Relaxed structures: ScPdP

Films of ScPdP with (10-10) faces were cut to different thicknesses. Each has the bulk's composition, and bare surfaces. Indices refer to the conventional cell of the ordered crystal (P-62m). The in-plane lattice was held at the bulk's, and all atoms relaxed.

ScPdP (P-62m), relaxed in PBEsol:
{"group": "P-62m", "cell": {"a": 6.53, "c": 3.749}, "sites": [["P", "1a", 0, 0, 0], ["P", "2d", "1/3", "2/3", 0.5], ["Pd", "3g", 0, 0.7382, 0.5], ["Sc", "3f", 0, 0.4062, 0]]}

The (10-10) surface of ScPdP (P-62m), 5.7 Å film, relaxed in r2SCAN:
9
Lattice="6.6029 0 0 0 3.7763 0 0 0 17.5941" pbc="T T F"
Sc 1.833 0 6.627
P 0.04 1.888 6.879
Pd 4.173 1.888 7.35
P 3.374 0 8.797
Sc 6.002 0 8.797
Pd 1.642 1.888 8.797
Pd 4.173 1.888 10.245
P 0.04 1.888 10.715
Sc 1.833 0 10.967

The (10-10) surface of ScPdP (P-62m), 5.7 Å film, relaxed in PBEsol:
9
Lattice="6.5301 0 0 0 3.7488 0 0 0 17.5941" pbc="T T F"
Sc 1.818 0 6.623
P 0.029 1.874 6.896
Pd 4.134 1.874 7.372
P 3.326 0 8.797
Sc 5.944 0 8.797
Pd 1.624 1.874 8.797
Pd 4.134 1.874 10.222
P 0.029 1.874 10.698
Sc 1.818 0 10.971

The (10-10) surface of ScPdP (P-62m), 11.3 Å film, relaxed in r2SCAN:
18
Lattice="6.6029 0 0 0 3.7763 0 0 0 23.2493" pbc="T T F"
Sc 1.776 0 6.584
P 0.026 1.888 6.845
Pd 4.201 1.888 7.397
P 3.324 0 8.679
Sc 5.989 0 8.731
Pd 1.595 1.888 8.787
Pd 4.19 1.888 10.298
P 0.02 1.888 10.671
Sc 1.99 0 11.06
Sc 5.292 0 12.19
P 3.321 1.888 12.578
Pd 0.888 1.888 12.951
Sc 2.687 0 14.518
Pd 4.897 1.888 14.462
P 0.022 0 14.571
Pd 0.9 1.888 15.853
P 3.327 1.888 16.404
Sc 5.077 0 16.665

The (10-10) surface of ScPdP (P-62m), 11.3 Å film, relaxed in PBEsol:
18
Lattice="6.5301 0 0 0 3.7488 0 0 0 23.2493" pbc="T T F"
Sc 1.751 0 6.608
P 0.01 1.874 6.901
Pd 4.149 1.874 7.436
P 3.288 0 8.702
Sc 5.938 0 8.775
Pd 1.594 1.874 8.806
Pd 4.134 1.874 10.297
P 0.023 1.874 10.681
Sc 1.969 0 11.073
Sc 5.234 0 12.176
P 3.288 1.874 12.569
Pd 0.869 1.874 12.953
Pd 4.86 1.874 14.444
P 0.023 0 14.548
Sc 2.673 0 14.474
Pd 0.884 1.874 15.813
P 3.275 1.874 16.348
Sc 5.016 0 16.641

The (10-10) surface of ScPdP (P-62m), 17.0 Å film, relaxed in r2SCAN:
27
Lattice="6.6029 0 0 0 3.7763 0 0 0 28.9045" pbc="T T F"
Sc 1.758 0 6.557
P 0.013 1.888 6.819
Pd 4.187 1.888 7.366
P 3.313 0 8.643
Sc 5.979 0 8.711
Pd 1.586 1.888 8.76
Pd 4.174 1.888 10.26
P 0.008 1.888 10.645
Sc 1.984 0 11.048
Sc 5.286 0 12.155
P 3.325 1.888 12.549
Pd 0.902 1.888 12.93
P 0.03 0 14.452
Sc 2.697 0 14.452
Pd 4.877 1.888 14.452
Pd 0.902 1.888 15.974
P 3.325 1.888 16.355
Sc 5.286 0 16.749
Sc 1.984 0 17.856
P 0.008 1.888 18.259
Pd 4.174 1.888 18.645
Pd 1.586 1.888 20.145
Sc 5.979 0 20.194
P 3.313 0 20.261
Pd 4.187 1.888 21.538
P 0.013 1.888 22.085
Sc 1.758 0 22.348

The (10-10) surface of ScPdP (P-62m), 17.0 Å film, relaxed in PBEsol:
27
Lattice="6.5301 0 0 0 3.7488 0 0 0 28.9045" pbc="T T F"
Sc 1.735 0 6.614
P 6.528 1.874 6.908
Pd 4.134 1.874 7.438
P 3.274 0 8.699
Sc 5.924 0 8.786
Pd 1.582 1.874 8.812
Pd 4.117 1.874 10.29
P 0.008 1.874 10.689
Sc 1.959 0 11.097
Sc 5.224 0 12.173
P 3.292 1.874 12.573
Pd 0.885 1.874 12.965
P 0.035 0 14.452
Sc 2.685 0 14.452
Pd 4.85 1.874 14.452
Pd 0.885 1.874 15.939
P 3.292 1.874 16.332
Sc 5.224 0 16.732
Sc 1.959 0 17.807
P 0.008 1.874 18.216
Pd 4.117 1.874 18.614
Sc 5.924 0 20.119
Pd 1.582 1.874 20.093
P 3.274 0 20.205
Pd 4.134 1.874 21.466
P 6.528 1.874 21.996
Sc 1.735 0 22.291

The (10-10) surface of ScPdP (P-62m), 22.6 Å film, relaxed in r2SCAN:
36
Lattice="6.6029 0 0 0 3.7763 0 0 0 34.5596" pbc="T T F"
Sc 1.754 0 6.526
P 0.009 1.888 6.789
Pd 4.183 1.888 7.338
P 3.309 0 8.613
Sc 5.975 0 8.681
Pd 1.582 1.888 8.729
Pd 4.17 1.888 10.23
P 0.004 1.888 10.616
Sc 1.979 0 11.018
Sc 5.281 0 12.127
P 3.32 1.888 12.521
Pd 0.896 1.888 12.899
P 0.018 0 14.423
Sc 2.689 0 14.427
Pd 4.869 1.888 14.425
Pd 0.889 1.888 15.933
P 3.315 1.888 16.329
Sc 5.28 0 16.737
Sc 1.978 0 17.822
P 0.014 1.888 18.231
Pd 4.191 1.888 18.626
P 3.32 0 20.137
Sc 5.99 0 20.132
Pd 1.567 1.888 20.135
Pd 4.198 1.888 21.66
P 0.018 1.888 22.039
Sc 1.98 0 22.432
Sc 5.281 0 23.542
P 3.305 1.888 23.944
Pd 0.869 1.888 24.329
Pd 4.884 1.888 25.831
P 0.008 0 25.946
Sc 2.673 0 25.879
Pd 0.881 1.888 27.222
P 3.311 1.888 27.77
Sc 5.056 0 28.033

The (10-10) surface of ScPdP (P-62m), 22.6 Å film, relaxed in PBEsol:
36
Lattice="6.5301 0 0 0 3.7488 0 0 0 34.5596" pbc="T T F"
Sc 1.73 0 6.612
P 6.522 1.874 6.905
Pd 4.129 1.874 7.439
P 3.268 0 8.702
Sc 5.918 0 8.784
Pd 1.576 1.874 8.809
Pd 4.113 1.874 10.29
P 0.005 1.874 10.688
Sc 1.955 0 11.096
Sc 5.219 0 12.174
P 3.286 1.874 12.574
Pd 0.879 1.874 12.963
P 0.022 0 14.455
Sc 2.675 0 14.458
Pd 4.839 1.874 14.457
Pd 0.872 1.874 15.93
P 3.282 1.874 16.339
Sc 5.217 0 16.755
Sc 1.952 0 17.805
P 0.016 1.874 18.22
Pd 4.137 1.874 18.629
P 3.287 0 20.105
Sc 5.94 0 20.101
Pd 1.574 1.874 20.103
Pd 4.144 1.874 21.596
P 0.021 1.874 21.986
Sc 1.954 0 22.386
Sc 5.22 0 23.464
P 3.27 1.874 23.872
Pd 0.848 1.874 24.269
Sc 2.652 0 25.776
Pd 4.842 1.874 25.75
P 0.003 0 25.858
Pd 0.863 1.874 27.121
P 3.257 1.874 27.655
Sc 4.995 0 27.947
